Relaxed structures: Ta3Si

In Ta3Si, every Si atom was replaced by Ge or Pb. Each began in the structure of Ta3Si, and the atoms and the lattice relaxed within its symmetry.

Ta3Si (I-4), relaxed in vdW-DF2 (VASP):
{"group": "I-4", "cell": {"a": 10.476, "c": 5.215}, "sites": [["Si", "8g", 0.0317, 0.2081, 0.7644], ["Ta", "8g", 0.0195, 0.1425, 0.2589], ["Ta", "8g", 0.0841, 0.6008, 0.4849], ["Ta", "8g", 0.1852, 0.7161, 0.0026]]}

Ta3Si (I-4), relaxed in HSEsol (our DFT code):
{"group": "I-4", "cell": {"a": 10.193, "c": 5.085}, "sites": [["Si", "8g", 0.0317, 0.7084, 0.0149], ["Ta", "8g", 0.0195, 0.6418, 0.507], ["Ta", "8g", 0.0841, 0.1007, 0.7353], ["Ta", "8g", 0.1857, 0.216, 0.2535]]}

Ta3Ge (I-4), relaxed in r2SCAN (our DFT code):
{"group": "I-4", "cell": {"a": 10.353, "c": 5.158}, "sites": [["Ge", "8g", 0.0271, 0.2093, 0.2632], ["Ta", "8g", 0.0154, 0.1442, 0.7593], ["Ta", "8g", 0.0841, 0.5986, 0.9795], ["Ta", "8g", 0.1892, 0.7151, 0.5096]]}

Ta3Ge (I-4), relaxed in PBEsol (our DFT code):
{"group": "I-4", "cell": {"a": 10.289, "c": 5.139}, "sites": [["Ge", "8g", 0.0255, 0.2091, 0.2669], ["Ta", "8g", 0.0135, 0.1451, 0.7648], ["Ta", "8g", 0.0836, 0.5989, 0.9785], ["Ta", "8g", 0.1911, 0.7145, 0.51]]}

Ta3Ge (I-4), relaxed in HSE06 (our DFT code):
{"group": "I-4", "cell": {"a": 10.355, "c": 5.153}, "sites": [["Ge", "8g", 0.0287, 0.2095, 0.2617], ["Ta", "8g", 0.0167, 0.1435, 0.7564], ["Ta", "8g", 0.0841, 0.5987, 0.9798], ["Ta", "8g", 0.1873, 0.7156, 0.5097]]}

Ta3Pb (I-42m), relaxed in r2SCAN (our DFT code):
{"group": "I-42m", "cell": {"a": 10.609, "c": 5.697}, "sites": [["Pb", "8g", 0, 0.2992, 0.5], ["Ta", "8f", 0, 0.3181, 0], ["Ta", "8i", 0.089, 0.089, 0.2147], ["Ta", "8i", 0.2096, 0.2096, 0.7784]]}

Ta3Pb (I-42m), relaxed in PBEsol (our DFT code):
{"group": "I-42m", "cell": {"a": 10.54, "c": 5.663}, "sites": [["Pb", "8g", 0, 0.298, 0.5], ["Ta", "8f", 0, 0.3198, 0], ["Ta", "8i", 0.0887, 0.0887, 0.2129], ["Ta", "8i", 0.2101, 0.2101, 0.7793]]}

Ta3Pb (I-42m), relaxed in vdW-DF2 (VASP):
{"group": "I-42m", "cell": {"a": 10.925, "c": 5.916}, "sites": [["Pb", "8g", 0, 0.3047, 0.5], ["Ta", "8f", 0, 0.3074, 0], ["Ta", "8i", 0.0893, 0.0893, 0.2135], ["Ta", "8i", 0.2088, 0.2088, 0.7787]]}

Ta3Pb (I-42m), relaxed in r2SCAN+SOC (our DFT code):
{"group": "I-42m", "cell": {"a": 10.605, "c": 5.678}, "sites": [["Pb", "8g", 0, 0.2983, 0.5], ["Ta", "8f", 0, 0.3197, 0], ["Ta", "8i", 0.0893, 0.0893, 0.2136], ["Ta", "8i", 0.2095, 0.2095, 0.7779]]}

Ta3Pb (I-42m), relaxed in HSEsol (our DFT code):
{"group": "I-42m", "cell": {"a": 10.53, "c": 5.616}, "sites": [["Pb", "8g", 0, 0.2967, 0.5], ["Ta", "8f", 0, 0.3228, 0], ["Ta", "8i", 0.0892, 0.0892, 0.2134], ["Ta", "8i", 0.2095, 0.2095, 0.7796]]}

Ta3Pb (I-42m), relaxed in HSE06 (our DFT code):
{"group": "I-42m", "cell": {"a": 10.608, "c": 5.664}, "sites": [["Pb", "8g", 0, 0.2974, 0.5], ["Ta", "8f", 0, 0.3213, 0], ["Ta", "8i", 0.0894, 0.0894, 0.2132], ["Ta", "8i", 0.2092, 0.2092, 0.7796]]}

Ta3Ge (I-4), held on the lattice of Ta3Si, relaxed in r2SCAN (our DFT code):
{"group": "I-4", "cell": {"a": 10.256, "c": 5.116}, "sites": [["Ge", "8g", 0.0263, 0.2092, 0.765], ["Ta", "8g", 0.0145, 0.1443, 0.2619], ["Ta", "8g", 0.0839, 0.5988, 0.4798], ["Ta", "8g", 0.1904, 0.7149, 0.0093]]}

Ta3Ge (I-4), held on the lattice of Ta3Si, relaxed in PBEsol (our DFT code):
{"group": "I-4", "cell": {"a": 10.205, "c": 5.091}, "sites": [["Ge", "8g", 0.0248, 0.2091, 0.2671], ["Ta", "8g", 0.0132, 0.1449, 0.7651], ["Ta", "8g", 0.0835, 0.5988, 0.9792], ["Ta", "8g", 0.1918, 0.7145, 0.5096]]}

Ta3Ge (I-4), held on the lattice of Ta3Si, relaxed in HSE06 (our DFT code):
{"group": "I-4", "cell": {"a": 10.256, "c": 5.114}, "sites": [["Ge", "8g", 0.0279, 0.2094, 0.2629], ["Ta", "8g", 0.0161, 0.1437, 0.7583], ["Ta", "8g", 0.084, 0.5989, 0.98], ["Ta", "8g", 0.1884, 0.7153, 0.5095]]}
